Relaxed structures: InPN2

A second layer was laid on a sheet of InPN2, in different stackings. The atoms and the in-plane lattice relaxed, and the threefold axis kept the layers from sliding.

A sheet of InPN2, relaxed in PBE+D3(BJ) (GPAW):
4
Lattice="2.9933 0 0 -1.4966 2.5923 0 0 0 16.7061" pbc="T T F"
N 0 0 6.489
P 1.497 0.864 7.153
N 1.497 0.864 8.706
In 0 0 10.211

A sheet of InPN2, two layers, parallel, N over In, relaxed in PBE+D3(BJ) (GPAW):
8
Lattice="2.9898 0 0 -1.4949 2.5893 0 0 0 24.2273" pbc="T T F"
N 0 1.726 6.642
P 0 0 7.311
N 0 0 8.861
In 0 1.726 10.38
N 0 1.726 13.845
P 0 0 14.514
N 0 0 16.065
In 0 1.726 17.577

A sheet of InPN2, two layers, parallel, N over N, relaxed in PBE+D3(BJ) (GPAW):
8
Lattice="2.991 0 0 -1.4955 2.5903 0 0 0 23.5273" pbc="T T F"
N 0 1.727 6.331
P 0 0 6.999
N 0 0 8.55
In 0 1.727 10.066
N 0 0 13.458
P 1.496 0.863 14.126
N 1.496 0.863 15.678
In 0 0 17.187

A sheet of InPN2, two layers, turned 180°, N over N, relaxed in PBE+D3(BJ) (GPAW):
8
Lattice="2.9909 0 0 -1.4955 2.5902 0 0 0 23.5273" pbc="T T F"
N 0 1.727 6.33
P 0 0 6.999
N 0 0 8.549
In 0 1.727 10.065
N 0 0 13.46
P 0 1.727 14.126
N 0 1.727 15.678
In 0 0 17.187

A sheet of InPN2, two layers, turned 180°, N over a hollow, relaxed in PBE+D3(BJ) (GPAW):
8
Lattice="2.9891 0 0 -1.4945 2.5886 0 0 0 23.5273" pbc="T T F"
N 0 1.726 6.283
P 0 0 6.952
N 0 0 8.502
In 0 1.726 10.021
N 1.495 0.863 13.506
P 0 0 14.172
N 0 0 15.724
In 1.495 0.863 17.233
